Relaxed structures: MgZnO2

Biaxial strain was applied to MgZnO2 in the (0001) plane. Positive strain is tensile. Indices refer to the conventional cell of the ordered crystal (R3m). On the cubic axes of the simpler crystal in which Mg and Zn aren't told apart, (0001) is of the type {111}. The atoms and the rest of the lattice relaxed, so that the only stress is the imposed one.

MgZnO2 (R3m), relaxed in PBE+D3 (VASP):
{"group": "R3m", "cell": {"a": 3.255, "c": 15.822}, "sites": [["Mg", "3a", 0, 0, 0.0014], ["O", "3a", 0, 0, 0.3732], ["O", "3a", 0, 0, 0.8762], ["Zn", "3a", 0, 0, 0.4991]]}

MgZnO2 (R3m), -0.75% biaxial strain in the (0001) plane, relaxed in PBEsol (Quantum ESPRESSO):
{"group": "R3m", "cell": {"a": 3.207, "c": 15.781}, "sites": [["Mg", "3a", 0, 0, 0.001], ["O", "3a", 0, 0, 0.3743], ["O", "3a", 0, 0, 0.876], ["Zn", "3a", 0, 0, 0.4987]]}

MgZnO2 (R3m), -0.75% biaxial strain in the (0001) plane, relaxed in PBE+D3 (VASP):
{"group": "R3m", "cell": {"a": 3.231, "c": 15.907}, "sites": [["Mg", "3a", 0, 0, 0.0011], ["O", "3a", 0, 0, 0.3736], ["O", "3a", 0, 0, 0.8767], ["Zn", "3a", 0, 0, 0.4986]]}

MgZnO2 (R3m), +0.75% biaxial strain in the (0001) plane, relaxed in PBEsol (Quantum ESPRESSO):
{"group": "R3m", "cell": {"a": 3.255, "c": 15.603}, "sites": [["Mg", "3a", 0, 0, 0.9981], ["O", "3a", 0, 0, 0.125], ["O", "3a", 0, 0, 0.6266], ["Zn", "3a", 0, 0, 0.5003]]}

MgZnO2 (R3m), +0.75% biaxial strain in the (0001) plane, relaxed in PBE+D3 (VASP):
{"group": "R3m", "cell": {"a": 3.279, "c": 15.737}, "sites": [["Mg", "3a", 0, 0, 0.0018], ["O", "3a", 0, 0, 0.3728], ["O", "3a", 0, 0, 0.8757], ["Zn", "3a", 0, 0, 0.4996]]}

MgZnO2 (R3m), +1.5% biaxial strain in the (0001) plane, relaxed in PBEsol (Quantum ESPRESSO):
{"group": "R3m", "cell": {"a": 3.279, "c": 15.515}, "sites": [["Mg", "3a", 0, 0, 0.0023], ["O", "3a", 0, 0, 0.373], ["O", "3a", 0, 0, 0.8745], ["Zn", "3a", 0, 0, 0.5002]]}

MgZnO2 (R3m), +1.5% biaxial strain in the (0001) plane, relaxed in PBE+D3 (VASP):
{"group": "R3m", "cell": {"a": 3.304, "c": 15.653}, "sites": [["Mg", "3a", 0, 0, 0.9978], ["O", "3a", 0, 0, 0.1248], ["O", "3a", 0, 0, 0.6275], ["Zn", "3a", 0, 0, 0.4999]]}

MgZnO2 (R3m), +1.5% biaxial strain in the (0001) plane, relaxed in LDA (SIESTA):
{"group": "R3m", "cell": {"a": 3.253, "c": 15.378}, "sites": [["Mg", "3a", 0, 0, 0.9977], ["O", "3a", 0, 0, 0.1261], ["O", "3a", 0, 0, 0.6266], ["Zn", "3a", 0, 0, 0.4996]]}

MgZnO2 (R3m), +1.5% biaxial strain in the (0001) plane, other dimensions held, relaxed in PBEsol (Quantum ESPRESSO):
{"group": "R3m", "cell": {"a": 3.279, "c": 15.692}, "sites": [["Mg", "3a", 0, 0, 0.0019], ["O", "3a", 0, 0, 0.3735], ["O", "3a", 0, 0, 0.8749], ["Zn", "3a", 0, 0, 0.4997]]}

MgZnO2 (R3m), +1.5% biaxial strain in the (0001) plane, other dimensions held, relaxed in PBE+D3 (VASP):
{"group": "R3m", "cell": {"a": 3.304, "c": 15.821}, "sites": [["Mg", "3a", 0, 0, 0.9981], ["O", "3a", 0, 0, 0.1244], ["O", "3a", 0, 0, 0.6271], ["Zn", "3a", 0, 0, 0.5004]]}
